Relaxed structures: Ga4AlPSb4

One point defect at a time was put into Ga4AlPSb4: Ga vacancy (site 1 of 4); Sb-on-Ga antisite (site 4 of 4); Sb vacancy (site 2 of 4). The perfect cell has 30 atoms. Its lattice was held, and the atoms relaxed.

Ga4AlPSb4 (Imm2), relaxed in PBEsol (our DFT code):
{"group": "Imm2", "cell": {"a": 4.238, "b": 4.243, "c": 29.763}, "sites": [["Al", "2a", 0, 0, 0.1914], ["Ga", "2a", 0, 0, 0.0042], ["Ga", "2a", 0, 0, 0.4], ["Ga", "2a", 0, 0, 0.608], ["Ga", "2a", 0, 0, 0.796], ["P", "2b", 0, 0.5, 0.6503], ["Sb", "2b", 0, 0.5, 0.056], ["Sb", "2b", 0, 0.5, 0.2441], ["Sb", "2b", 0, 0.5, 0.4521], ["Sb", "2b", 0, 0.5, 0.848]]}

Ga4AlPSb4 (Imm2), relaxed in r2SCAN+D3(BJ)-ATM (our DFT code):
{"group": "Imm2", "cell": {"a": 4.231, "b": 4.237, "c": 29.787}, "sites": [["Al", "2a", 0, 0, 0.1916], ["Ga", "2a", 0, 0, 0.0041], ["Ga", "2a", 0, 0, 0.4], ["Ga", "2a", 0, 0, 0.6079], ["Ga", "2a", 0, 0, 0.796], ["P", "2b", 0, 0.5, 0.6503], ["Sb", "2b", 0, 0.5, 0.0559], ["Sb", "2b", 0, 0.5, 0.2441], ["Sb", "2b", 0, 0.5, 0.452], ["Sb", "2b", 0, 0.5, 0.848]]}

Ga4AlPSb4 (Imm2), relaxed in rev-vdW-DF2 (CP2K):
{"group": "Imm2", "cell": {"a": 4.302, "b": 4.313, "c": 30.213}, "sites": [["Al", "2a", 0, 0, 0.1914], ["Ga", "2a", 0, 0, 0.0048], ["Ga", "2a", 0, 0, 0.3995], ["Ga", "2a", 0, 0, 0.6091], ["Ga", "2a", 0, 0, 0.7949], ["P", "2b", 0, 0.5, 0.6511], ["Sb", "2b", 0, 0.5, 0.0568], ["Sb", "2b", 0, 0.5, 0.243], ["Sb", "2b", 0, 0.5, 0.4521], ["Sb", "2b", 0, 0.5, 0.8472]]}

A neutral Ga vacancy (site 1 of 4) in Ga4AlPSb4 (Imm2), 30-atom cell, relaxed in r2SCAN (our DFT code):
29
Lattice="4.2476 4.2546 0 8.4951 -4.2546 0 2.1238 2.1273 -14.9568" pbc="T T T"
Ga 10.71 2.035 -14.813
Ga 6.28 2.22 -14.813
Sb 10.64 -0.265 -13.414
Sb 6.35 4.519 -13.414
Sb 6.371 0 -13.298
Ga 8.552 -0.007 -11.78
Ga 4.248 4.255 -11.799
Ga 8.439 4.262 -11.78
P 4.253 2.127 -10.485
P 8.495 2.127 -10.497
P 12.737 2.127 -10.485
Al 2.124 2.127 -9.253
Al 6.371 2.123 -9.258
Al 10.619 2.131 -9.258
Sb 6.371 0 -7.658
Sb 10.621 0.005 -7.654
Sb 6.369 4.249 -7.654
Ga 4.251 -0.007 -6.097
Ga 8.491 0.007 -6.097
Ga 4.248 4.255 -6.078
Sb 8.501 -2.109 -4.517
Sb 4.241 2.109 -4.517
Sb 8.495 2.127 -4.505
Ga 6.384 -2.175 -2.934
Ga 2.124 2.127 -2.913
Ga 6.359 2.175 -2.934
Sb 6.371 0 -1.415
Sb 1.873 0.018 -1.318
Sb 10.869 -0.018 -1.318

A neutral Ga vacancy (site 1 of 4) in Ga4AlPSb4 (Imm2), 30-atom cell, relaxed in PBEsol (our DFT code):
29
Lattice="4.2377 4.2426 0 8.4755 -4.2426 0 2.1189 2.1213 -14.8816" pbc="T T T"
Ga 10.692 2.024 -14.753
Ga 6.259 2.218 -14.753
Sb 10.618 -0.322 -13.412
Sb 6.333 4.564 -13.412
Sb 6.357 0 -13.244
Ga 4.238 4.243 -11.774
Ga 8.545 -0.015 -11.743
Ga 8.406 4.258 -11.743
P 4.243 2.129 -10.459
P 8.475 2.121 -10.478
P 12.707 2.114 -10.459
Al 2.119 2.121 -9.22
Al 6.359 2.116 -9.231
Al 10.592 2.127 -9.231
Sb 6.357 0 -7.622
Sb 10.596 0.009 -7.615
Sb 6.355 4.234 -7.615
Ga 4.244 -0.011 -6.057
Ga 8.469 0.011 -6.057
Ga 4.238 4.243 -6.034
Sb 8.496 -2.1 -4.467
Sb 4.218 2.1 -4.467
Sb 8.475 2.121 -4.454
Ga 6.377 -2.195 -2.895
Ga 6.336 2.195 -2.895
Ga 2.119 2.121 -2.84
Sb 6.357 0 -1.405
Sb 1.79 0.019 -1.227
Sb 10.923 -0.019 -1.227

A neutral Ga vacancy (site 1 of 4) in Ga4AlPSb4 (Imm2), 30-atom cell, relaxed in r2SCAN+D3(BJ)-ATM (our DFT code):
29
Lattice="4.2308 4.2373 0 8.4617 -4.2373 0 2.1154 2.1186 -14.8933" pbc="T T T"
Ga 10.672 2.024 -14.751
Ga 6.252 2.214 -14.751
Sb 10.6 -0.279 -13.369
Sb 6.324 4.517 -13.369
Sb 6.346 0 -13.243
Ga 4.231 4.237 -11.754
Ga 8.521 -0.008 -11.733
Ga 8.402 4.246 -11.733
P 8.462 2.119 -10.459
P 4.237 2.12 -10.444
P 12.687 2.117 -10.444
Al 2.115 2.119 -9.216
Al 6.347 2.114 -9.223
Al 10.577 2.123 -9.223
Sb 6.346 0 -7.627
Sb 10.579 0.006 -7.622
Sb 6.344 4.231 -7.622
Ga 4.235 -0.009 -6.07
Ga 8.457 0.009 -6.07
Ga 4.231 4.237 -6.051
Sb 8.47 -2.098 -4.494
Sb 4.222 2.098 -4.494
Sb 8.462 2.119 -4.479
Ga 6.362 -2.171 -2.917
Ga 2.115 2.119 -2.892
Ga 6.331 2.171 -2.917
Sb 6.346 0 -1.408
Sb 1.845 0.019 -1.297
Sb 10.848 -0.019 -1.297

A neutral Ga vacancy (site 1 of 4) in Ga4AlPSb4 (Imm2), 30-atom cell, relaxed in rev-vdW-DF2 (CP2K):
29
Lattice="4.302 4.3134 0 8.604 -4.3134 0 2.151 2.1567 -15.1067" pbc="T T T"
Ga 10.853 2.048 -14.955
Ga 6.355 2.265 -14.955
Sb 10.771 -0.314 -13.567
Sb 6.437 4.627 -13.567
Sb 6.453 0 -13.424
Ga 8.663 0.003 -11.888
Ga 4.302 4.313 -11.926
Ga 8.545 4.311 -11.888
P 4.307 2.159 -10.59
P 8.604 2.157 -10.591
P 12.901 2.154 -10.59
Al 2.151 2.157 -9.356
Al 6.447 2.162 -9.366
Al 10.761 2.152 -9.366
Sb 6.453 0 -7.783
Sb 10.761 0.003 -7.752
Sb 6.448 4.31 -7.752
Ga 4.32 -0.015 -6.19
Ga 8.586 0.015 -6.19
Ga 4.302 4.313 -6.137
Sb 8.601 -2.125 -4.557
Sb 4.305 2.125 -4.557
Sb 8.604 2.157 -4.557
Ga 6.449 -2.221 -2.936
Ga 2.151 2.157 -2.928
Ga 6.457 2.221 -2.936
Sb 6.453 0 -1.417
Sb 1.845 0.026 -1.278
Sb 11.061 -0.026 -1.278

A neutral Sb-on-Ga antisite (site 4 of 4) in Ga4AlPSb4 (Imm2), 30-atom cell, relaxed in r2SCAN (our DFT code):
30
Lattice="4.2476 4.2546 0 8.4951 -4.2546 0 2.1238 2.1273 -14.9568" pbc="T T T"
Ga 10.652 -2.079 -14.878
Ga 6.371 2.127 -14.875
Ga 10.586 2.079 -14.878
Sb 6.424 -0.029 -13.36
Sb 6.318 4.283 -13.36
Sb 10.619 0 -13.28
Ga 8.495 -0.155 -11.715
Ga 12.743 0.155 -11.715
Sb 8.495 4.255 -11.498
P 8.483 1.744 -10.371
P 12.743 2.127 -10.424
P 4.26 2.51 -10.371
Al 10.643 -2.049 -9.213
Al 10.595 2.049 -9.213
Al 6.371 2.127 -9.216
Sb 6.314 -0.026 -7.688
Sb 6.429 4.281 -7.688
Sb 10.619 0 -7.579
Ga 4.248 0 -6.083
Ga 8.444 0 -6.124
Ga 4.299 4.255 -6.124
Sb 8.495 -2.127 -4.567
Sb 4.272 2.14 -4.559
Sb 8.47 2.115 -4.559
Ga 6.359 -2.155 -3.028
Ga 10.631 -2.1 -3.028
Ga 6.371 2.127 -2.996
Sb 2.135 0.018 -1.479
Sb 6.361 -0.018 -1.479
Sb 10.619 0 -1.439

A neutral Sb-on-Ga antisite (site 4 of 4) in Ga4AlPSb4 (Imm2), 30-atom cell, relaxed in PBEsol (our DFT code):
30
Lattice="4.2377 4.2426 0 8.4755 -4.2426 0 2.1189 2.1213 -14.8816" pbc="T T T"
Ga 10.633 -2.074 -14.801
Ga 6.357 2.121 -14.79
Ga 10.556 2.074 -14.801
Sb 6.404 -0.03 -13.284
Sb 6.309 4.273 -13.284
Sb 10.594 0 -13.212
Ga 8.475 -0.157 -11.661
Ga 12.714 0.157 -11.661
Sb 8.475 4.243 -11.412
P 12.713 2.121 -10.371
P 8.464 1.741 -10.316
P 4.249 2.502 -10.316
Al 10.615 -2.045 -9.176
Al 10.574 2.045 -9.176
Al 6.357 2.121 -9.179
Sb 6.297 -0.026 -7.657
Sb 6.416 4.269 -7.657
Sb 10.594 0 -7.547
Ga 4.238 0 -6.052
Ga 8.421 0 -6.101
Ga 4.292 4.242 -6.101
Sb 8.475 -2.121 -4.549
Sb 4.264 2.137 -4.537
Sb 8.449 2.106 -4.537
Ga 6.344 -2.154 -3.014
Ga 10.607 -2.089 -3.014
Ga 6.357 2.121 -2.976
Sb 2.134 0.022 -1.471
Sb 6.341 -0.022 -1.471
Sb 10.594 0 -1.424

A neutral Sb-on-Ga antisite (site 4 of 4) in Ga4AlPSb4 (Imm2), 30-atom cell, relaxed in r2SCAN+D3(BJ)-ATM (our DFT code):
30
Lattice="4.2308 4.2373 0 8.4617 -4.2373 0 2.1154 2.1186 -14.8933" pbc="T T T"
Ga 10.614 -2.07 -14.814
Ga 6.346 2.119 -14.806
Ga 10.54 2.07 -14.814
Sb 6.393 -0.03 -13.299
Sb 6.3 4.267 -13.299
Sb 10.577 0 -13.224
Ga 8.461 -0.159 -11.669
Ga 12.694 0.159 -11.669
Sb 8.462 4.237 -11.433
P 12.693 2.119 -10.377
P 8.449 1.732 -10.33
P 4.243 2.506 -10.33
Al 10.602 -2.039 -9.177
Al 10.553 2.039 -9.177
Al 6.346 2.119 -9.182
Sb 6.287 -0.027 -7.659
Sb 6.406 4.264 -7.659
Sb 10.577 0 -7.547
Ga 4.231 0 -6.056
Ga 8.408 -0.001 -6.102
Ga 4.285 4.238 -6.102
Sb 8.462 -2.119 -4.549
Sb 4.256 2.133 -4.54
Sb 8.436 2.104 -4.54
Ga 6.334 -2.149 -3.015
Ga 10.59 -2.089 -3.015
Ga 6.346 2.119 -2.981
Sb 2.129 0.02 -1.472
Sb 6.333 -0.02 -1.472
Sb 10.577 0 -1.429

A neutral Sb-on-Ga antisite (site 4 of 4) in Ga4AlPSb4 (Imm2), 30-atom cell, relaxed in rev-vdW-DF2 (CP2K):
30
Lattice="4.302 4.3134 0 8.604 -4.3134 0 2.151 2.1567 -15.1067" pbc="T T T"
Ga 6.453 2.157 -15.056
Ga 10.777 -2.099 -15.011
Ga 10.733 2.099 -15.011
Sb 6.529 -0.019 -13.499
Sb 6.377 4.333 -13.499
Sb 10.755 0 -13.383
Ga 8.602 -0.143 -11.803
Ga 12.908 0.143 -11.803
Sb 8.604 4.313 -11.629
P 12.906 2.157 -10.51
P 8.594 1.789 -10.448
P 4.312 2.524 -10.448
Al 10.774 -2.084 -9.304
Al 10.736 2.084 -9.304
Al 6.453 2.157 -9.304
Sb 6.393 -0.024 -7.781
Sb 6.513 4.337 -7.781
Sb 10.755 0 -7.682
Ga 8.554 0.002 -6.202
Ga 4.352 4.312 -6.202
Ga 4.302 0 -6.148
Sb 8.604 -2.157 -4.629
Sb 8.592 2.143 -4.611
Sb 4.314 2.171 -4.611
Ga 6.456 -2.19 -3.052
Ga 10.752 -2.124 -3.052
Ga 6.453 2.157 -3.048
Sb 2.145 0.012 -1.5
Sb 6.459 -0.012 -1.5
Sb 10.755 0 -1.448

A neutral Sb vacancy (site 2 of 4) in Ga4AlPSb4 (Imm2), 30-atom cell, relaxed in r2SCAN (our DFT code):
29
Lattice="4.2476 4.2546 0 8.4951 -4.2546 0 2.1238 2.1273 -14.9568" pbc="T T T"
Ga 10.642 -2.054 -14.861
Ga 6.349 2.054 -14.861
Ga 10.619 2.127 -14.901
Sb 6.371 4.255 -13.354
Sb 6.375 -0.035 -13.28
Sb 10.615 0.035 -13.28
Ga 12.767 0.025 -11.756
Ga 8.471 4.229 -11.756
Ga 8.495 0 -11.722
P 4.248 2.127 -10.478
P 8.481 2.121 -10.435
P 12.756 2.134 -10.435
Al 2.147 2.149 -9.231
Al 6.348 2.106 -9.231
Al 10.619 2.127 -9.212
Sb 6.371 4.255 -7.651
Sb 6.407 0 -7.594
Sb 10.583 0 -7.594
Ga 4.246 -0.338 -6.176
Ga 12.744 0.338 -6.176
Ga 8.495 0 -5.966
Sb 8.722 -2.107 -4.328
Sb 8.268 2.107 -4.328
Ga 2.818 2.091 -3.103
Ga 5.677 2.164 -3.103
Ga 6.371 -2.127 -2.942
Sb 10.663 -0.063 -1.486
Sb 2.124 0 -1.514
Sb 6.327 0.063 -1.486

A neutral Sb vacancy (site 2 of 4) in Ga4AlPSb4 (Imm2), 30-atom cell, relaxed in PBEsol (our DFT code):
29
Lattice="4.2377 4.2426 0 8.4755 -4.2426 0 2.1189 2.1213 -14.8816" pbc="T T T"
Ga 10.623 -2.044 -14.803
Ga 6.328 2.044 -14.803
Ga 10.594 2.121 -14.833
Sb 6.357 4.243 -13.301
Sb 6.362 -0.034 -13.217
Sb 10.589 0.034 -13.217
Ga 8.475 0 -11.655
Ga 12.74 0.029 -11.694
Ga 8.449 4.214 -11.694
P 4.238 2.121 -10.433
P 8.463 2.114 -10.383
P 12.725 2.129 -10.383
Al 2.141 2.142 -9.18
Al 6.335 2.101 -9.18
Al 10.594 2.121 -9.158
Sb 6.357 4.243 -7.595
Sb 6.389 0.002 -7.543
Sb 10.562 -0.002 -7.543
Ga 4.237 -0.308 -6.099
Ga 12.714 0.308 -6.099
Ga 8.475 0 -5.931
Sb 8.71 -2.091 -4.277
Sb 8.241 2.091 -4.277
Ga 2.832 2.081 -3.139
Ga 5.643 2.161 -3.139
Ga 6.357 -2.121 -2.912
Sb 10.638 -0.087 -1.495
Sb 2.119 0 -1.544
Sb 6.313 0.087 -1.495

A neutral Sb vacancy (site 2 of 4) in Ga4AlPSb4 (Imm2), 30-atom cell, relaxed in r2SCAN+D3(BJ)-ATM (our DFT code):
29
Lattice="4.2308 4.2373 0 8.4617 -4.2373 0 2.1154 2.1186 -14.8933" pbc="T T T"
Ga 10.603 -2.044 -14.803
Ga 6.321 2.044 -14.803
Ga 10.577 2.119 -14.847
Sb 6.346 4.237 -13.301
Sb 6.35 -0.036 -13.227
Sb 10.573 0.036 -13.227
Ga 8.462 0 -11.672
Ga 12.716 0.026 -11.705
Ga 8.438 4.211 -11.705
P 4.231 2.119 -10.432
P 8.449 2.111 -10.389
P 12.705 2.126 -10.389
Al 2.135 2.139 -9.189
Al 6.326 2.098 -9.189
Al 10.577 2.119 -9.168
Sb 6.376 0.002 -7.556
Sb 10.548 -0.002 -7.556
Sb 6.346 4.237 -7.61
Ga 4.228 -0.299 -6.12
Ga 12.695 0.299 -6.12
Ga 8.462 0 -5.946
Sb 8.693 -2.099 -4.31
Sb 8.231 2.099 -4.31
Ga 2.816 2.084 -3.106
Ga 5.646 2.154 -3.106
Ga 6.346 -2.119 -2.934
Sb 10.624 -0.066 -1.487
Sb 2.115 0 -1.522
Sb 6.299 0.066 -1.487
